Ga5N2PSbAs (Cm)

Ga5N2PSbAs was built from Ga5N2PAs2 (Cm; itself made from GaAs by substitution) by replacing 50% of the As by Sb in an ordered pattern.

Method
The geometry is from PBE (VASP, 520 eV cutoff) under symmetry constraints. Values from the machine-learned potential SevenNet-l3i5 follow a separate relaxation.

Computing times, on virtual CPUs of a shared server
Method | k-points | One run
PBE (VASP) | 8×6×8 | 2.8 min on 12 CPUs
LAK (VASP) | 8×6×8 | 15 min on 12 CPUs
HSE06 (VASP) | 4×3×4 | 31 min on 16 CPUs
SevenNet-l3i5 | n/a | under 1 s on 1 CPU
One run is the wall time to compute the 10-atom cell from scratch, at fixed geometry with those k-points, plus any analysis of its bands, orbitals and charges, which differs between methods.

The density of states is a broadened average over interpolated bands, and can be 20% or more from the value at the Fermi level itself. The orbitals' densities at the program's own Fermi level add up to more than the PBE density of states. Two such values in three are over 10% too low, and some by half. The formation energy's elemental references include orthorhombic P.

Structure
The crystal is monoclinic (Cm). Its primitive cell in POSCAR format:
Ga5N2PSbAs
1.0
0 3.7037 0
-1.4446 0 5.1531
9.7432 -1.8518 -0.0021
N P Ga Sb As
2 1 5 1 1
Direct
0.2914 0.5356 0.5828
0.111 0.368 0.222
0.8966 0.1377 0.7932
0.0185 0.1002 0.037
0.6082 0.5539 0.2164
0.1999 0.2455 0.3998
0.802 0.7392 0.604
0.3716 0.3754 0.7432
0.4961 0.7385 0.9923
0.7047 0.956 0.4093

Properties
Property | PBE | SevenNet-l3i5
Formation energy (eV/atom) | −0.128 | −0.074
Volume per atom (Å³) | 18.59 | 18.40
Bulk modulus (GPa) | n/a | 64
Density of states within 0.4 eV of E_F (states/eV per atom) | 0.09 | n/a

It has no band gap in PBE.

Stability
At 0 K, SevenNet-l3i5 finds no imaginary vibration in a supercell of 80 atoms. Its PBE energy of mixing from Ga5N2PAs2 and Ga5N2PSb2 in the Cm structure is −4 meV/atom.